Crystal record: NbAu (Cmme)

The starting structure is a calculated one from the Alexandria database (agm003293831).

The geometry is from r2SCAN (our DFT code, 500 eV cutoff) under symmetry constraints. Values from PBEsol (our DFT code) follow a separate relaxation.

Computing times, on virtual CPUs of a shared AMD EPYC server
Method | k-points | One run
r2SCAN (our DFT code) | 15×15×5 | 69 s on 1 CPU
PBEsol (our DFT code) | 15×15×5 | 39 s on 1 CPU
LAK (VASP) | 15×15×5 | not given
HSE06 (our DFT code) | 12×12×4 | 41 s on 4 CPUs
HISS (our DFT code) | 12×12×4 | 41 s on 4 CPUs
RPA@r2SCAN (VASP) | n/a | not given
PBEsol+DMFT (w2dynamics) | 14×14×4 | not given
One run is the wall time to compute the 4-atom cell from scratch, at fixed geometry with those k-points, plus any analysis of its bands, orbitals and charges, which differs between methods. The RPA's time for a cell covers about twenty starts of its program, on the primitive cell and several k-meshes, which count as one run. DMFT's k-points and times are for primitive cells, which can have fewer atoms, and one run covers its bands and all the iterations of its loop.

The plasma energy is the unscreened one, from the bands' slopes on the Fermi surface, which was sampled on a fine grid of its own, and not on the k-mesh. It is not the plasmon's energy, which is shifted by transitions between bands. Among metals that have been measured, Drude fits to optical data mostly come within 10% of such values for simple and noble metals. They are up to about 40% lower for transition metals and their compounds, and lower still for strongly correlated ones. The mean over directions is a root mean square. Spin-orbit coupling can matter with Au: in tests on metals with 5d elements, it lowered the plasma energy by 5% typically and 17% at most. The resistivity is only the part that phonons cause in a perfect, ordered crystal, by the Boltzmann equation with harmonic phonons and no thermal expansion. In tests, half of 74 compounds measured 1.1 to 2 times r2SCAN's value, or 1.2 to 2.1 times PBEsol's, in part from their defects. A quarter measured more, carbides often several times as much, and a few about a third less than was computed. Spin-orbit coupling is left out, and can matter with Au: in tests with Ta, W, Re, Ir and Pt, leaving it out put the resistivity 4 to 36% low. The mean over directions is the inverse of the mean conductivity, and is near a polycrystal's value.

Property | r2SCAN | PBEsol
Formation energy (eV/atom) | −0.147 | −0.144
Volume per atom (Å³) | 17.66 | 17.16
Resistivity from phonons at 300 K (mean over directions), in μΩ cm | 15.5 | 13.1
Drude plasma energy (mean over directions), in eV | 6.32 | 6.30

It has no band gap in r2SCAN. It has none in HSE06 or HISS either. Dynamical mean-field theory (PBEsol+DMFT in w2dynamics; U = 3 eV and J = 0.48 eV on Nb d) describes the paramagnet at 600 K. Such results depend on U and J. The paramagnet is a Fermi liquid. It has a mass enhancement of 1.1 and no large unscreened d moment.

At 0 K, r2SCAN finds no imaginary vibration in a supercell of 200 atoms. The RPA's numerical error is about 5 meV per atom in a crystal with a clear gap and 15 in one without, or at times three times that, so it doesn't resolve smaller differences. In RPA@r2SCAN (VASP), at the r2SCAN geometry, this crystal's formation energy from the elements is −0.117 eV/atom.

The crystal is orthorhombic, Cmme (No. 67), with a = 3.681 Å, b = 4.316 Å, c = 8.890 Å. Its sites are Nb 4g (0, 3/4, 0.127); Au 4g (0, 1/4, 0.370).